Relaxed structures: SiBiTe3

Sheets with different numbers of (0001) layers were taken from layered SiBiTe3, stacked as in the bulk. Indices refer to the conventional cell of the ordered crystal (R-3). Each sheet stands free in vacuum, and its atoms and in-plane lattice relaxed.

SiBiTe3 (R-3), relaxed in rVV10 (our DFT code):
{"group": "R-3", "cell": {"a": 7.436, "c": 21.503}, "sites": [["Bi", "6c", 0, 0, 0.1676], ["Si", "6c", 0, 0, 0.4456], ["Te", "18f", 0.0036, 0.3275, 0.594]]}

A sheet of SiBiTe3 (R-3), 1 layer, relaxed in HSE06+D3 (VASP):
10
Lattice="7.2706 0 0 -3.6353 6.2965 0 0 0 17.0405" pbc="T T F"
Te 1.185 2.146 6.536
Te -2.369 4.198 6.536
Te 1.185 6.25 6.536
Si 0 4.198 7.366
Bi 0 0 8.52
Bi 3.635 2.099 8.52
Si 0 4.198 9.674
Te -1.185 2.146 10.505
Te 2.369 4.198 10.505
Te -1.185 6.25 10.505

A sheet of SiBiTe3 (R-3), 1 layer, relaxed in rVV10 (our DFT code):
10
Lattice="7.383 0 0 -3.6915 6.3939 0 0 0 17.0405" pbc="T T F"
Te 1.203 2.179 6.489
Te -2.406 4.263 6.489
Te 1.203 6.346 6.489
Si 0 4.263 7.351
Bi 0 0 8.52
Bi 3.691 2.131 8.52
Si 0 4.263 9.69
Te -1.203 2.179 10.551
Te 2.406 4.262 10.551
Te -1.203 6.346 10.551

A sheet of SiBiTe3 (R-3), 1 layer, relaxed in r2SCAN+D3(BJ) (our DFT code):
10
Lattice="7.2861 0 0 -3.6431 6.31 0 0 0 17.0405" pbc="T T F"
Te 1.186 2.152 6.526
Te -2.373 4.207 6.526
Te 1.186 6.262 6.526
Si 0 4.207 7.365
Bi 0 0 8.52
Bi 3.643 2.103 8.52
Si 0 4.207 9.676
Te -1.186 2.152 10.514
Te 2.373 4.207 10.514
Te -1.186 6.262 10.514

A sheet of SiBiTe3 (R-3), 2 layers, relaxed in HSE06+D3 (VASP):
20
Lattice="7.2752 0 0 -3.6376 6.3005 0 0 0 24.2069" pbc="T T F"
Te 1.181 2.146 6.443
Te -2.37 4.205 6.443
Te 1.189 6.25 6.443
Si 0 4.2 7.274
Bi 0 0 8.424
Bi 3.638 2.1 8.419
Si 0 4.2 9.581
Te -1.192 2.147 10.404
Te 2.374 4.195 10.404
Te -1.182 6.259 10.404
Te 4.901 0.006 13.802
Te 1.192 2.053 13.802
Te 4.82 4.242 13.802
Si 0 0 14.626
Bi 3.638 2.1 15.788
Bi 0 4.2 15.783
Si 0 0 16.933
Te -1.181 2.054 17.764
Te 2.449 4.251 17.764
Te -1.268 6.296 17.764

A sheet of SiBiTe3 (R-3), 2 layers, relaxed in rVV10 (our DFT code):
20
Lattice="7.4068 0 0 -3.7034 6.4145 0 0 0 24.2069" pbc="T T F"
Te 1.193 2.183 6.475
Te -2.409 4.29 6.475
Te 1.216 6.356 6.475
Si 0 4.276 7.334
Bi 0 0 8.506
Bi 3.703 2.138 8.481
Si 0 4.276 9.674
Te -1.222 2.19 10.528
Te 2.418 4.261 10.528
Te -1.195 6.378 10.528
Te 4.989 0.016 13.679
Te 1.222 2.086 13.679
Te 4.899 4.313 13.679
Si 0 0 14.533
Bi 3.703 2.138 15.726
Bi 0 4.276 15.701
Si 0 0 16.872
Te -1.193 2.093 17.732
Te 2.487 4.335 17.732
Te -1.294 6.401 17.732

A sheet of SiBiTe3 (R-3), 2 layers, relaxed in r2SCAN+D3(BJ) (our DFT code):
20
Lattice="7.2917 0 0 -3.6458 6.3148 0 0 0 24.2069" pbc="T T F"
Te 1.182 2.154 6.463
Te -2.372 4.215 6.463
Te 1.19 6.261 6.463
Si 0 4.21 7.306
Bi 3.646 2.105 8.444
Bi 0 0 8.452
Si 0 4.21 9.617
Te -1.195 2.152 10.444
Te 2.38 4.204 10.444
Te -1.185 6.274 10.444
Te 4.912 0.006 13.763
Te 1.195 2.058 13.763
Te 4.831 4.251 13.763
Si 0 0 14.59
Bi 3.646 2.105 15.763
Bi 0 4.21 15.755
Si 0 0 16.901
Te -1.182 2.056 17.744
Te 2.456 4.263 17.744
Te -1.274 6.31 17.744

A sheet of SiBiTe3 (R-3), 3 layers, relaxed in HSE06+D3 (VASP):
30
Lattice="7.2767 0 0 -3.6383 6.3018 0 0 0 31.3733" pbc="T T F"
Te 1.179 2.145 6.395
Te -2.37 4.208 6.395
Te 1.191 6.25 6.395
Si 0 4.201 7.225
Bi 0 0 8.377
Bi 3.638 2.101 8.364
Si 0 4.201 9.531
Te -1.195 2.149 10.352
Te 2.375 4.193 10.352
Te -1.18 6.262 10.352
Te 4.903 0.014 13.71
Te 1.199 2.049 13.71
Te 4.813 4.239 13.71
Si 0 0 14.533
Bi 3.638 2.101 15.7
Bi 0 4.201 15.673
Si 0 0 16.84
Te -1.175 2.063 17.663
Te 2.439 4.253 17.663
Te -1.264 6.288 17.663
Te 4.819 0.04 21.021
Te 1.263 2.109 21.021
Te 4.833 4.153 21.021
Si 3.638 2.101 21.842
Bi 0 0 22.996
Bi 0 4.201 23.01
Si 3.638 2.101 24.149
Te 2.447 0.052 24.979
Te 6.008 2.094 24.979
Te 2.46 4.157 24.979

A sheet of SiBiTe3 (R-3), 3 layers, relaxed in rVV10 (our DFT code):
30
Lattice="7.416 0 0 -3.708 6.4225 0 0 0 31.3733" pbc="T T F"
Te 1.193 2.187 6.49
Te -2.411 4.295 6.49
Te 1.217 6.363 6.49
Si 0 4.282 7.348
Bi 0 0 8.518
Bi 3.708 2.141 8.492
Si 0 4.282 9.686
Te -1.224 2.194 10.537
Te 2.42 4.265 10.537
Te -1.196 6.386 10.537
Te 4.997 0.027 13.662
Te 1.233 2.081 13.662
Te 4.894 4.314 13.662
Si 0 0 14.517
Bi 3.708 2.141 15.712
Bi 0 4.282 15.661
Si 0 0 16.856
Te -1.186 2.108 17.712
Te 2.475 4.341 17.712
Te -1.289 6.395 17.712
Te 4.904 0.037 20.836
Te 1.288 2.157 20.836
Te 4.932 4.229 20.836
Si 3.708 2.141 21.687
Bi 0 0 22.855
Bi 0 4.282 22.881
Si 3.708 2.141 24.026
Te 2.491 0.06 24.883
Te 6.119 2.127 24.883
Te 2.515 4.236 24.883

A sheet of SiBiTe3 (R-3), 3 layers, relaxed in r2SCAN+D3(BJ) (our DFT code):
30
Lattice="7.2934 0 0 -3.6467 6.3163 0 0 0 31.3733" pbc="T T F"
Te 1.181 2.153 6.417
Te -2.372 4.217 6.417
Te 1.191 6.262 6.417
Si 0 4.211 7.259
Bi 0 0 8.406
Bi 3.647 2.105 8.396
Si 0 4.211 9.57
Te -1.196 2.153 10.396
Te 2.381 4.204 10.396
Te -1.184 6.276 10.396
Te 4.915 0.012 13.699
Te 1.2 2.054 13.699
Te 4.826 4.25 13.699
Si 0 0 14.531
Bi 3.647 2.105 15.697
Bi 0 4.211 15.676
Si 0 0 16.842
Te -1.179 2.066 17.675
Te 2.447 4.262 17.675
Te -1.268 6.304 17.675
Te 4.831 0.04 20.977
Te 1.266 2.113 20.977
Te 4.843 4.164 20.977
Si 3.647 2.105 21.803
Bi 0 0 22.968
Bi 0 4.211 22.978
Si 3.647 2.105 24.114
Te 2.455 0.054 24.957
Te 6.019 2.099 24.957
Te 2.466 4.163 24.957
